Relaxed structures: Cr2TiTe2Se2

A uniaxial stress strained Cr2TiTe2Se2 along [100]. Positive strain is tensile. Indices refer to the conventional cell of the ordered crystal (Cm). The atoms and the rest of the lattice relaxed, so that the only stress is the imposed one.

Cr2TiTe2Se2 (Cm), spin-polarized, relaxed in PBEsol (VASP):
{"group": "Cm", "cell": {"a": 13.612, "b": 3.704, "c": 6.652, "beta": 118.98}, "sites": [["Cr", "2a", 0.2531, 0.5, 0.7374], ["Cr", "2a", 0.2641, 0, 0.2829], ["Se", "2a", 0.3669, 0, 0.0293], ["Se", "2a", 0.3745, 0.5, 0.5501], ["Te", "2a", 0.1199, 0, 0.4551], ["Te", "2a", 0.1326, 0.5, 0.9592], ["Ti", "2a", 0.489, 0.5, 0.9861]]}

Cr2TiTe2Se2 (Cm), -0.5% uniaxial strain along [100], spin-polarized, relaxed in PBEsol (VASP):
{"group": "Cm", "cell": {"a": 13.544, "b": 3.71, "c": 6.656, "beta": 118.97}, "sites": [["Cr", "2a", 0.253, 0.5, 0.7369], ["Cr", "2a", 0.2643, 0, 0.2834], ["Se", "2a", 0.3666, 0, 0.0287], ["Se", "2a", 0.375, 0.5, 0.5501], ["Te", "2a", 0.1193, 0, 0.4552], ["Te", "2a", 0.1328, 0.5, 0.9596], ["Ti", "2a", 0.489, 0.5, 0.9863]]}

Cr2TiTe2Se2 (Cm), -1% uniaxial strain along [100], spin-polarized, relaxed in PBEsol (VASP):
{"group": "Cm", "cell": {"a": 13.476, "b": 3.715, "c": 6.66, "beta": 118.97}, "sites": [["Cr", "2a", 0.2529, 0.5, 0.7364], ["Cr", "2a", 0.2645, 0, 0.2838], ["Se", "2a", 0.3664, 0, 0.0282], ["Se", "2a", 0.3755, 0.5, 0.55], ["Te", "2a", 0.1188, 0, 0.4552], ["Te", "2a", 0.1329, 0.5, 0.9599], ["Ti", "2a", 0.4891, 0.5, 0.9865]]}

Cr2TiTe2Se2 (Cm), -1.5% uniaxial strain along [100], spin-polarized, relaxed in PBEsol (VASP):
{"group": "Cm", "cell": {"a": 13.408, "b": 3.722, "c": 6.664, "beta": 118.97}, "sites": [["Cr", "2a", 0.2527, 0.5, 0.7358], ["Cr", "2a", 0.2647, 0, 0.2842], ["Se", "2a", 0.3662, 0, 0.0276], ["Se", "2a", 0.3759, 0.5, 0.55], ["Te", "2a", 0.1182, 0, 0.4553], ["Te", "2a", 0.1331, 0.5, 0.9603], ["Ti", "2a", 0.4892, 0.5, 0.9867]]}

Cr2TiTe2Se2 (Cm), -1.5% uniaxial strain along [100], other dimensions held, spin-polarized, relaxed in PBEsol (VASP):
{"group": "Cm", "cell": {"a": 13.408, "b": 3.704, "c": 6.629, "beta": 118.61}, "sites": [["Cr", "2a", 0.2529, 0.5, 0.7356], ["Cr", "2a", 0.2646, 0, 0.2843], ["Se", "2a", 0.366, 0, 0.0279], ["Se", "2a", 0.3765, 0.5, 0.5495], ["Te", "2a", 0.118, 0, 0.4556], ["Te", "2a", 0.1331, 0.5, 0.9606], ["Ti", "2a", 0.4889, 0.5, 0.9865]]}
